Relaxed structures: Ba2AgCuTe2F2

In Ba2AgCuTe2F2, every Cu atom was replaced by Li or Au. Each began in the structure of Ba2AgCuTe2F2, and the atoms and the lattice relaxed within its symmetry.

Ba2AgCuTe2F2 (P-4m2), relaxed in HSE06 (VASP):
{"group": "P-4m2", "cell": {"a": 4.494, "c": 9.626}, "sites": [["Ag", "1a", 0, 0, 0], ["Ba", "2g", 0, 0.5, 0.3497], ["Cu", "1b", 0.5, 0.5, 0], ["F", "1c", 0.5, 0.5, 0.5], ["F", "1d", 0, 0, 0.5], ["Te", "2g", 0, 0.5, 0.8259]]}

Ba2AgCuTe2F2 (P-4m2), relaxed in PBEsol (VASP):
{"group": "P-4m2", "cell": {"a": 4.437, "c": 9.342}, "sites": [["Ag", "1a", 0, 0, 0], ["Ba", "2g", 0, 0.5, 0.3469], ["Cu", "1b", 0.5, 0.5, 0], ["F", "1c", 0.5, 0.5, 0.5], ["F", "1d", 0, 0, 0.5], ["Te", "2g", 0, 0.5, 0.8254]]}

Ba2AgCuTe2F2 (P-4m2), relaxed in LDA (SIESTA):
{"group": "P-4m2", "cell": {"a": 4.421, "c": 9.107}, "sites": [["Ag", "1a", 0, 0, 0], ["Ba", "2g", 0, 0.5, 0.3469], ["Cu", "1b", 0.5, 0.5, 0], ["F", "1c", 0.5, 0.5, 0.5], ["F", "1d", 0, 0, 0.5], ["Te", "2g", 0, 0.5, 0.8209]]}

Ba2AgLiTe2F2 (P-4m2), relaxed in LDA (SIESTA):
{"group": "P-4m2", "cell": {"a": 4.449, "c": 9.322}, "sites": [["Ag", "1a", 0, 0, 0], ["Ba", "2g", 0, 0.5, 0.3527], ["F", "1c", 0.5, 0.5, 0.5], ["F", "1d", 0, 0, 0.5], ["Li", "1b", 0.5, 0.5, 0], ["Te", "2g", 0, 0.5, 0.8179]]}

Ba2AgAuTe2F2 (P-4m2), unstable to distortion according to a learned potential, relaxed in PBEsol (VASP):
{"group": "P-4m2", "cell": {"a": 4.501, "c": 9.295}, "sites": [["Ag", "1a", 0, 0, 0], ["Au", "1b", 0.5, 0.5, 0], ["Ba", "2g", 0, 0.5, 0.3492], ["F", "1c", 0.5, 0.5, 0.5], ["F", "1d", 0, 0, 0.5], ["Te", "2g", 0, 0.5, 0.8143]]}

Ba2AgAuTe2F2 (P-4m2), unstable to distortion according to a learned potential, relaxed in r2SCAN (VASP):
{"group": "P-4m2", "cell": {"a": 4.558, "c": 9.504}, "sites": [["Ag", "1a", 0, 0, 0], ["Au", "1b", 0.5, 0.5, 0], ["Ba", "2g", 0, 0.5, 0.3518], ["F", "1c", 0.5, 0.5, 0.5], ["F", "1d", 0, 0, 0.5], ["Te", "2g", 0, 0.5, 0.8148]]}

Ba2AgAuTe2F2 (P-4m2), unstable to distortion according to a learned potential, relaxed in LDA (SIESTA):
{"group": "P-4m2", "cell": {"a": 4.49, "c": 9.034}, "sites": [["Ag", "1a", 0, 0, 0], ["Au", "1b", 0.5, 0.5, 0], ["Ba", "2g", 0, 0.5, 0.3492], ["F", "1c", 0.5, 0.5, 0.5], ["F", "1d", 0, 0, 0.5], ["Te", "2g", 0, 0.5, 0.8082]]}
